Relaxed structures: RuO2

In RuO2, one Ru atom in 8 was replaced by Al, Cr or W. All runs used one cell of 24 atoms, in which the atoms and the lattice relaxed.

Al substituting for Ru in RuO2 (P42/mnm), 1 in 8, relaxed in PBEsol (VASP):
{"group": "Immm", "cell": {"a": 6.307, "b": 6.321, "c": 12.2}, "sites": [["Al", "2d", 0, 0.5, 0], ["O", "4g", 0, 0.2039, 0], ["O", "4h", 0, 0.1976, 0.5], ["O", "8l", 0, 0.1911, 0.2485], ["O", "8m", 0.194, 0.5, 0.373], ["O", "8m", 0.1948, 0.5, 0.1207], ["Ru", "2b", 0, 0.5, 0.5], ["Ru", "4i", 0, 0, 0.1215], ["Ru", "4i", 0, 0, 0.3751], ["Ru", "4j", 0, 0.5, 0.2457]]}

W substituting for Ru in RuO2 (P42/mnm), 1 in 8, relaxed in PBEsol (VASP):
{"group": "Immm", "cell": {"a": 6.379, "b": 6.447, "c": 12.206}, "sites": [["O", "4e", 0.1924, 0, 0], ["O", "4f", 0.1942, 0, 0.5], ["O", "8l", 0, 0.3013, 0.1187], ["O", "8l", 0, 0.3048, 0.3749], ["O", "8m", 0.1995, 0, 0.249], ["Ru", "2b", 0, 0.5, 0.5], ["Ru", "4i", 0, 0, 0.1261], ["Ru", "4i", 0, 0, 0.3714], ["Ru", "4j", 0, 0.5, 0.2493], ["W", "2d", 0, 0.5, 0]]}
